Computed properties of Sr2ScO3F (P4/nmm)

The starting structure is a calculated one, made by putting other elements into a structure from the Materials Project or the Crystallography Open Database and relaxing it with the learned potential PET-OMat.

The geometry is from HSE06 (VASP, 520 eV cutoff) under symmetry constraints. Single-point runs followed with LAK (VASP). Values from r2SCAN (VASP) and the machine-learned potential SevenNet-l3i5 follow a separate relaxation.

Computing times, on virtual CPUs of a shared Intel Xeon server
Method | k-points | One run
HSE06 (VASP) | 3×3×1 | 6.7 min on 4 CPUs
r2SCAN (VASP) | 7×7×2 | 4.3 min on 4 CPUs
LAK (VASP) | 7×7×2 | 11 min on 4 CPUs
MS-PBEl (VASP) | 7×7×2 | 4.8 min on 8 CPUs
DD-r2SCANH (VASP) | 4×4×1 | 7.6 min on 12 CPUs
G0W0@r2SCAN (VASP) | 4×4×2 | 21 min on 16 CPUs
SevenNet-l3i5 | n/a | under 1 s on 1 CPU
One run is the wall time to compute the 14-atom cell from scratch, at fixed geometry with those k-points, plus any analysis of its bands, orbitals and charges, which differs between methods. One run of DD-r2SCANH (VASP) leaves out the run for its permittivity. Semilocal runs correct the energies, forces and stresses of HSE06 (VASP) for a coarse k-mesh, and a single run's time leaves them out.

The HSE06 k-mesh is coarse, which can put its gap about 0.1 eV off.

The crystal is tetragonal, P4/nmm (No. 129, origin choice 1), with a = 4.055 Å, c = 12.901 Å. Its sites are O 2c (0, 1/2, 0.0825), 4f (0, 0, 0.2607); F 2c (0, 1/2, 0.4316); Sc 2c (0, 1/2, 0.2370); Sr 2c (1/2, 0, 0.1034), 2c (1/2, 0, 0.3772). Sc has 1 F at 2.51 and 5 O at 1.99 to 2.05 Å.

At 0 K, PBEsol in the program VASP finds no imaginary vibration at the zone centre, though SevenNet-l3i5 finds it unstable, with imaginary vibration in a supercell of 56 atoms (down to 104i cm⁻¹).

Property | Method and value
Band gap (eV) | HSE06 gives 5.22, r2SCAN gives 4.25, LAK gives 4.17
Formation energy (eV/atom) | HSE06 gives −3.426, r2SCAN gives −3.595, SevenNet-l3i5 gives −3.290
Volume per atom (Å³) | HSE06 gives 15.15, r2SCAN gives 15.15, SevenNet-l3i5 gives 15.56
Bulk modulus (GPa) | SevenNet-l3i5 gives 93
Harmonic-mean electron mass (m_e) | r2SCAN gives 0.491
Harmonic-mean hole mass (m_e) | r2SCAN gives 1.70
Shear modulus (GPa) | SevenNet-l3i5 gives 41

In HSE06 the gap is indirect; the conduction edge is mainly Sr s and O s.